Computed properties of YAlS3 (R-3c)

YAlS3 was built from LaLuO3 (R-3c; itself made from LaAlO3 by substitution) by replacing La by Y, then replacing Lu by Al, then replacing O by S.

Method
VASP relaxed the cell in PBEsol, with PBE PAW potentials (Al, S, Y_sv), a 520 eV cutoff, Gaussian smearing of 0.02 eV. That geometry also served for G0W0@PBE (VASP). A copy was also relaxed with the machine-learned potential SevenNet-l3i5.

Computing times, on virtual CPUs of a shared server
Method | k-points | One run
PBEsol (VASP) | 5×5×5 | not given
r2SCAN (GPAW) | 5×5×5 | 9.3 min on 4 CPUs
HSE06@PBE (GPAW) | 3×3×3 | 3.1 min on 4 CPUs
G0W0@PBE (VASP) | 2×2×2 | not given
SevenNet-l3i5 | n/a | under 1 s on 1 CPU
One run is the wall time to compute the 10-atom cell from scratch, at fixed geometry with those k-points, plus any analysis of its bands, orbitals and charges, which differs between methods.

A machine-learned potential finds that this structure, once disturbed, distorts and gains at least 44 meV per atom. The G0W0@PBE gap is rough, as its k-mesh is coarse. The formation energy's elemental references include the S8 molecule.

Structure
The crystal is trigonal (R-3c). Its primitive cell in POSCAR format:
YAlS3
1.0
3.3149 1.9138 4.9881
-3.3149 1.9138 4.9881
0 -3.8277 4.9881
S Y Al
6 2 2
Direct
0.8499 0.25 0.6501
0.25 0.6501 0.8499
0.6501 0.8499 0.25
0.1501 0.75 0.3499
0.3499 0.1501 0.75
0.75 0.3499 0.1501
0.25 0.25 0.25
0.75 0.75 0.75
0 0 0
0.5 0.5 0.5

Stability
At 0 K, PBEsol finds it unstable, with imaginary vibration at the zone centre (down to 110i cm⁻¹).

Properties
Property | Method and value
Band gap (eV) | PBEsol gives 1.33, G0W0@PBE gives 2.48
Formation energy (eV/atom) | PBEsol gives −1.488, SevenNet-l3i5 gives −1.411
Volume per atom (Å³) | PBEsol gives 18.99, SevenNet-l3i5 gives 19.80
Harmonic-mean electron mass (m_e) | PBEsol gives 0.663
Harmonic-mean hole mass (m_e) | PBEsol gives 0.44

In PBEsol the gap is direct; the valence edge is mainly S p; the conduction edge is mainly Y d and Al s.